Relaxed structures: Pb4SSe2Te

Hydrostatic pressure was applied to Pb4SSe2Te. The atoms and the lattice relaxed at each pressure.

Pb4SSe2Te (R3m), relaxed in LDA (VASP):
{"group": "R3m", "cell": {"a": 4.304, "c": 42.111}, "sites": [["Pb", "3a", 0, 0, 0.2488], ["Pb", "3a", 0, 0, 0.5066], ["Pb", "3a", 0, 0, 0.7466], ["Pb", "3a", 0, 0, 0.9978], ["S", "3a", 0, 0, 0.8776], ["Se", "3a", 0, 0, 0.3724], ["Se", "3a", 0, 0, 0.6235], ["Te", "3a", 0, 0, 0.1267]]}

Pb4SSe2Te (R3m), relaxed in r2SCAN+SOC (our DFT code):
{"group": "R3m", "cell": {"a": 4.38, "c": 43.551}, "sites": [["Pb", "3a", 0, 0, 0.0043], ["Pb", "3a", 0, 0, 0.2555], ["Pb", "3a", 0, 0, 0.4961], ["Pb", "3a", 0, 0, 0.7533], ["S", "3a", 0, 0, 0.1198], ["Se", "3a", 0, 0, 0.3741], ["Se", "3a", 0, 0, 0.6252], ["Te", "3a", 0, 0, 0.8717]]}

Pb4SSe2Te (R3m), relaxed in PBE0 (our DFT code):
{"group": "R3m", "cell": {"a": 4.387, "c": 43.021}, "sites": [["Pb", "3a", 0, 0, 0.0021], ["Pb", "3a", 0, 0, 0.2533], ["Pb", "3a", 0, 0, 0.494], ["Pb", "3a", 0, 0, 0.7512], ["S", "3a", 0, 0, 0.1225], ["Se", "3a", 0, 0, 0.3763], ["Se", "3a", 0, 0, 0.6272], ["Te", "3a", 0, 0, 0.8734]]}

Pb4SSe2Te (R3m), at 1.5 GPa, relaxed in HSE06 (our DFT code):
{"group": "R3m", "cell": {"a": 4.345, "c": 42.588}, "sites": [["Pb", "3a", 0, 0, 0.2489], ["Pb", "3a", 0, 0, 0.5062], ["Pb", "3a", 0, 0, 0.7468], ["Pb", "3a", 0, 0, 0.998], ["S", "3a", 0, 0, 0.8774], ["Se", "3a", 0, 0, 0.3726], ["Se", "3a", 0, 0, 0.6236], ["Te", "3a", 0, 0, 0.1265]]}

Pb4SSe2Te (R3m), at 1.5 GPa, relaxed in PBEsol (our DFT code):
{"group": "R3m", "cell": {"a": 4.301, "c": 42.082}, "sites": [["Pb", "3a", 0, 0, 0.0022], ["Pb", "3a", 0, 0, 0.2533], ["Pb", "3a", 0, 0, 0.4935], ["Pb", "3a", 0, 0, 0.7512], ["S", "3a", 0, 0, 0.1224], ["Se", "3a", 0, 0, 0.3765], ["Se", "3a", 0, 0, 0.6275], ["Te", "3a", 0, 0, 0.8733]]}

Pb4SSe2Te (R3m), at 1.5 GPa, relaxed in r2SCAN (our DFT code):
{"group": "R3m", "cell": {"a": 4.355, "c": 42.596}, "sites": [["Pb", "3a", 0, 0, 0.0021], ["Pb", "3a", 0, 0, 0.2533], ["Pb", "3a", 0, 0, 0.4937], ["Pb", "3a", 0, 0, 0.7511], ["S", "3a", 0, 0, 0.1225], ["Se", "3a", 0, 0, 0.3765], ["Se", "3a", 0, 0, 0.6275], ["Te", "3a", 0, 0, 0.8734]]}

Pb4SSe2Te (R3m), at 1.5 GPa, relaxed in r2SCAN+SOC (our DFT code):
{"group": "R3m", "cell": {"a": 4.346, "c": 42.494}, "sites": [["Pb", "3a", 0, 0, 0.2488], ["Pb", "3a", 0, 0, 0.5062], ["Pb", "3a", 0, 0, 0.7466], ["Pb", "3a", 0, 0, 0.9977], ["S", "3a", 0, 0, 0.8778], ["Se", "3a", 0, 0, 0.3726], ["Se", "3a", 0, 0, 0.6236], ["Te", "3a", 0, 0, 0.1267]]}

Pb4SSe2Te (R3m), at 3 GPa, relaxed in HSE06 (our DFT code):
{"group": "R3m", "cell": {"a": 4.31, "c": 42.215}, "sites": [["Pb", "3a", 0, 0, 0.2489], ["Pb", "3a", 0, 0, 0.5063], ["Pb", "3a", 0, 0, 0.7468], ["Pb", "3a", 0, 0, 0.9979], ["S", "3a", 0, 0, 0.8775], ["Se", "3a", 0, 0, 0.3726], ["Se", "3a", 0, 0, 0.6235], ["Te", "3a", 0, 0, 0.1266]]}

Pb4SSe2Te (R3m), at 3 GPa, relaxed in PBEsol (our DFT code):
{"group": "R3m", "cell": {"a": 4.267, "c": 41.723}, "sites": [["Pb", "3a", 0, 0, 0.0022], ["Pb", "3a", 0, 0, 0.2534], ["Pb", "3a", 0, 0, 0.4934], ["Pb", "3a", 0, 0, 0.7512], ["S", "3a", 0, 0, 0.1224], ["Se", "3a", 0, 0, 0.3766], ["Se", "3a", 0, 0, 0.6275], ["Te", "3a", 0, 0, 0.8733]]}

Pb4SSe2Te (R3m), at 3 GPa, relaxed in r2SCAN (our DFT code):
{"group": "R3m", "cell": {"a": 4.32, "c": 42.227}, "sites": [["Pb", "3a", 0, 0, 0.2489], ["Pb", "3a", 0, 0, 0.5064], ["Pb", "3a", 0, 0, 0.7467], ["Pb", "3a", 0, 0, 0.9979], ["S", "3a", 0, 0, 0.8775], ["Se", "3a", 0, 0, 0.3725], ["Se", "3a", 0, 0, 0.6235], ["Te", "3a", 0, 0, 0.1266]]}

Pb4SSe2Te (R3m), at 3 GPa, relaxed in r2SCAN+SOC (our DFT code):
{"group": "R3m", "cell": {"a": 4.31, "c": 42.112}, "sites": [["Pb", "3a", 0, 0, 0.2488], ["Pb", "3a", 0, 0, 0.5064], ["Pb", "3a", 0, 0, 0.7466], ["Pb", "3a", 0, 0, 0.9978], ["S", "3a", 0, 0, 0.8777], ["Se", "3a", 0, 0, 0.3725], ["Se", "3a", 0, 0, 0.6235], ["Te", "3a", 0, 0, 0.1267]]}

Pb4SSe2Te (R3m), at 6 GPa, relaxed in HSE06 (our DFT code):
{"group": "R3m", "cell": {"a": 4.248, "c": 41.571}, "sites": [["Pb", "3a", 0, 0, 0.0021], ["Pb", "3a", 0, 0, 0.2533], ["Pb", "3a", 0, 0, 0.4936], ["Pb", "3a", 0, 0, 0.7512], ["S", "3a", 0, 0, 0.1225], ["Se", "3a", 0, 0, 0.3765], ["Se", "3a", 0, 0, 0.6275], ["Te", "3a", 0, 0, 0.8734]]}

Pb4SSe2Te (R3m), at 6 GPa, relaxed in PBEsol (our DFT code):
{"group": "R3m", "cell": {"a": 4.211, "c": 41.089}, "sites": [["Pb", "3a", 0, 0, 0.0022], ["Pb", "3a", 0, 0, 0.2534], ["Pb", "3a", 0, 0, 0.4933], ["Pb", "3a", 0, 0, 0.7513], ["S", "3a", 0, 0, 0.1224], ["Se", "3a", 0, 0, 0.3766], ["Se", "3a", 0, 0, 0.6276], ["Te", "3a", 0, 0, 0.8733]]}

Pb4SSe2Te (R3m), at 6 GPa, relaxed in r2SCAN (our DFT code):
{"group": "R3m", "cell": {"a": 4.259, "c": 41.578}, "sites": [["Pb", "3a", 0, 0, 0.0021], ["Pb", "3a", 0, 0, 0.2533], ["Pb", "3a", 0, 0, 0.4935], ["Pb", "3a", 0, 0, 0.7512], ["S", "3a", 0, 0, 0.1224], ["Se", "3a", 0, 0, 0.3766], ["Se", "3a", 0, 0, 0.6276], ["Te", "3a", 0, 0, 0.8734]]}

Pb4SSe2Te (R3m), at 6 GPa, relaxed in LDA (VASP):
{"group": "R3m", "cell": {"a": 4.188, "c": 40.851}, "sites": [["Pb", "3a", 0, 0, 0.0023], ["Pb", "3a", 0, 0, 0.2535], ["Pb", "3a", 0, 0, 0.4931], ["Pb", "3a", 0, 0, 0.7513], ["S", "3a", 0, 0, 0.1223], ["Se", "3a", 0, 0, 0.3767], ["Se", "3a", 0, 0, 0.6277], ["Te", "3a", 0, 0, 0.8732]]}

Pb4SSe2Te (R3m), at 6 GPa, relaxed in r2SCAN+SOC (our DFT code):
{"group": "R3m", "cell": {"a": 4.249, "c": 41.449}, "sites": [["Pb", "3a", 0, 0, 0.0022], ["Pb", "3a", 0, 0, 0.2533], ["Pb", "3a", 0, 0, 0.4934], ["Pb", "3a", 0, 0, 0.7512], ["S", "3a", 0, 0, 0.1223], ["Se", "3a", 0, 0, 0.3766], ["Se", "3a", 0, 0, 0.6276], ["Te", "3a", 0, 0, 0.8733]]}

Pb4SSe2Te (R3m), at 6 GPa, relaxed in PBE0 (our DFT code):
{"group": "R3m", "cell": {"a": 4.251, "c": 41.599}, "sites": [["Pb", "3a", 0, 0, 0.0021], ["Pb", "3a", 0, 0, 0.2533], ["Pb", "3a", 0, 0, 0.4936], ["Pb", "3a", 0, 0, 0.7512], ["S", "3a", 0, 0, 0.1225], ["Se", "3a", 0, 0, 0.3765], ["Se", "3a", 0, 0, 0.6275], ["Te", "3a", 0, 0, 0.8734]]}
